Relaxed structures: TaCo2

Biaxial strain was applied to TaCo2 in the (111) plane. Positive strain is tensile. The atoms and the rest of the lattice relaxed, so that the only stress is the imposed one.

TaCo2 (Fd-3m), -1% biaxial strain in the (111) plane, spin-polarized, relaxed in PBEsol (Quantum ESPRESSO) (doubtful):
{"group": "R-3m", "cell": {"a": 4.645, "c": 11.577}, "sites": [["Co", "3b", 0, 0, 0.5], ["Co", "9e", 0, 0.5, 0], ["Ta", "6c", 0, 0, 0.1241]]}

TaCo2 (Fd-3m), -0.5% biaxial strain in the (111) plane, spin-polarized, relaxed in PBEsol (Quantum ESPRESSO) (doubtful):
{"group": "R-3m", "cell": {"a": 4.668, "c": 11.537}, "sites": [["Co", "3a", 0, 0, 0], ["Co", "9d", 0, 0.5, 0.5], ["Ta", "6c", 0, 0, 0.3754]]}

TaCo2 (Fd-3m), +0.5% biaxial strain in the (111) plane, spin-polarized, relaxed in PBEsol (Quantum ESPRESSO) (doubtful):
{"group": "R-3m", "cell": {"a": 4.715, "c": 11.456}, "sites": [["Co", "3b", 0, 0, 0.5], ["Co", "9e", 0, 0.5, 0], ["Ta", "6c", 0, 0, 0.1254]]}

TaCo2 (Fd-3m), +1% biaxial strain in the (111) plane, spin-polarized, relaxed in PBEsol (Quantum ESPRESSO) (doubtful):
{"group": "R-3m", "cell": {"a": 4.739, "c": 11.418}, "sites": [["Co", "3b", 0, 0, 0.5], ["Co", "9e", 0, 0.5, 0], ["Ta", "6c", 0, 0, 0.1258]]}

TaCo2 (Fd-3m), +1% biaxial strain in the (111) plane, other dimensions held, spin-polarized, relaxed in PBEsol (Quantum ESPRESSO) (doubtful):
{"group": "R-3m", "cell": {"a": 4.739, "c": 11.493}, "sites": [["Co", "3b", 0, 0, 0.5], ["Co", "9e", 0, 0.5, 0], ["Ta", "6c", 0, 0, 0.1255]]}
